Relaxed structures: Ni5CuAl4

Films of Ni5CuAl4 were cut with (110) or (101) faces. Each has the bulk's composition, and bare surfaces. Indices refer to the conventional cell of the ordered crystal (P4/mmm). On the cubic axes of the simpler crystal in which Al and Cu aren't told apart, (110) is of the type {110} and (101) is of the type {510}. The in-plane lattice was held at the bulk's, and all atoms relaxed.

The (110) surface of Ni5CuAl4 (P4/mmm), 8.1 Å film, relaxed in r2SCAN:
40
Lattice="13.9512 0 0 0 4.07 0 0 0 19.1116" pbc="T T F"
Al 1.413 0 6.429
Al 4.263 0 6.394
Al 9.688 0 6.394
Al 12.538 0 6.429
Cu 6.976 0 6.5
Ni 0 2.035 6.61
Ni 2.823 2.035 6.616
Ni 5.55 2.035 6.621
Ni 8.401 2.035 6.621
Ni 11.128 2.035 6.616
Ni 2.832 0 8.548
Ni 5.595 0 8.515
Ni 8.356 0 8.515
Ni 11.119 0 8.548
Al 1.416 2.035 8.538
Al 12.536 2.035 8.538
Ni 0 0 8.558
Al 4.262 2.035 8.56
Cu 6.976 2.035 8.577
Al 9.69 2.035 8.56
Cu 6.976 0 10.535
Al 1.416 0 10.574
Al 4.262 0 10.552
Al 9.69 0 10.552
Al 12.536 0 10.574
Ni 0 2.035 10.553
Ni 2.832 2.035 10.564
Ni 5.595 2.035 10.597
Ni 8.356 2.035 10.597
Ni 11.119 2.035 10.564
Ni 0 0 12.501
Ni 2.823 0 12.495
Ni 5.55 0 12.49
Ni 8.401 0 12.49
Ni 11.128 0 12.495
Cu 6.976 2.035 12.611
Al 1.413 2.035 12.683
Al 4.263 2.035 12.717
Al 9.688 2.035 12.717
Al 12.538 2.035 12.683

The (110) surface of Ni5CuAl4 (P4/mmm), 8.1 Å film, relaxed in PBEsol:
40
Lattice="13.8892 0 0 0 4.074 0 0 0 19.1116" pbc="T T F"
Al 1.413 0 6.423
Al 4.262 0 6.374
Al 9.627 0 6.374
Al 12.477 0 6.423
Cu 6.945 0 6.475
Ni 0 2.037 6.616
Ni 2.822 2.037 6.617
Ni 5.547 2.037 6.625
Ni 8.342 2.037 6.625
Ni 11.067 2.037 6.617
Ni 2.83 0 8.537
Ni 5.577 0 8.494
Ni 8.313 0 8.494
Ni 11.06 0 8.537
Al 1.416 2.037 8.544
Al 12.473 2.037 8.544
Ni 0 0 8.552
Al 4.257 2.037 8.567
Cu 6.945 2.037 8.599
Al 9.633 2.037 8.567
Al 4.257 0 10.545
Cu 6.945 0 10.513
Al 9.633 0 10.545
Al 1.416 0 10.568
Al 12.473 0 10.568
Ni 0 2.037 10.56
Ni 2.83 2.037 10.574
Ni 5.577 2.037 10.618
Ni 8.313 2.037 10.618
Ni 11.06 2.037 10.574
Ni 0 0 12.496
Ni 2.822 0 12.495
Ni 5.547 0 12.486
Ni 8.342 0 12.486
Ni 11.067 0 12.495
Cu 6.945 2.037 12.637
Al 1.413 2.037 12.689
Al 4.262 2.037 12.738
Al 9.627 2.037 12.738
Al 12.477 2.037 12.689

The (101) surface of Ni5CuAl4 (P4/mmm), 11.3 Å film, relaxed in r2SCAN:
40
Lattice="14.2449 0 0 0 2.8779 0 0 0 23.734" pbc="T T F"
Ni 8.305 0 6.636
Al 0.964 1.439 6.616
Al 3.891 1.439 7.136
Ni 10.936 0 7.176
Cu 6.487 1.439 7.443
Ni 13.659 0 7.716
Ni 2.208 0 8.155
Al 9.276 1.439 8.172
Ni 4.931 0 8.712
Al 11.982 1.439 8.764
Ni 7.547 0 9.186
Al 0.532 1.439 9.379
Ni 10.267 0 9.936
Al 3.313 1.439 9.915
Cu 5.956 1.439 10.417
Ni 13.069 0 10.48
Al 8.526 1.439 10.94
Ni 1.65 0 11.092
Ni 4.342 0 11.594
Al 11.376 1.439 11.583
Ni 6.964 0 12.14
Al 14.175 1.439 12.151
Ni 9.656 0 12.642
Al 2.78 1.439 12.794
Ni 12.482 0 13.254
Cu 5.35 1.439 13.317
Ni 1.039 0 13.798
Al 7.993 1.439 13.819
Al 10.774 1.439 14.355
Ni 3.759 0 14.548
Ni 6.375 0 15.022
Al 13.569 1.439 14.97
Ni 9.098 0 15.579
Al 2.03 1.439 15.562
Ni 11.891 0 16.018
Cu 4.819 1.439 16.291
Ni 0.37 0 16.558
Al 7.415 1.439 16.598
Ni 3.001 0 17.098
Al 10.342 1.439 17.118

The (101) surface of Ni5CuAl4 (P4/mmm), 11.3 Å film, relaxed in PBEsol:
40
Lattice="14.1848 0 0 0 2.8808 0 0 0 23.734" pbc="T T F"
Ni 8.279 0 6.627
Al 0.97 1.44 6.615
Al 3.887 1.44 7.118
Ni 10.899 0 7.174
Cu 6.465 1.44 7.427
Ni 13.61 0 7.725
Ni 2.21 0 8.168
Al 9.237 1.44 8.167
Ni 4.921 0 8.702
Al 11.935 1.44 8.765
Ni 7.508 0 9.17
Al 0.54 1.44 9.387
Ni 10.217 0 9.936
Al 3.318 1.44 9.917
Cu 5.933 1.44 10.408
Ni 13.016 0 10.484
Al 8.474 1.44 10.93
Ni 1.658 0 11.099
Ni 4.337 0 11.598
Al 11.322 1.44 11.581
Ni 6.921 0 12.136
Al 14.121 1.44 12.153
Ni 9.6 0 12.635
Al 2.784 1.44 12.804
Ni 12.427 0 13.25
Cu 5.325 1.44 13.326
Ni 1.041 0 13.798
Al 7.94 1.44 13.817
Al 10.718 1.44 14.347
Ni 3.75 0 14.564
Ni 6.337 0 15.032
Al 13.508 1.44 14.969
Ni 9.048 0 15.566
Al 2.021 1.44 15.567
Ni 11.833 0 16.009
Cu 4.793 1.44 16.307
Ni 0.359 0 16.56
Al 7.372 1.44 16.616
Ni 2.979 0 17.107
Al 10.288 1.44 17.119
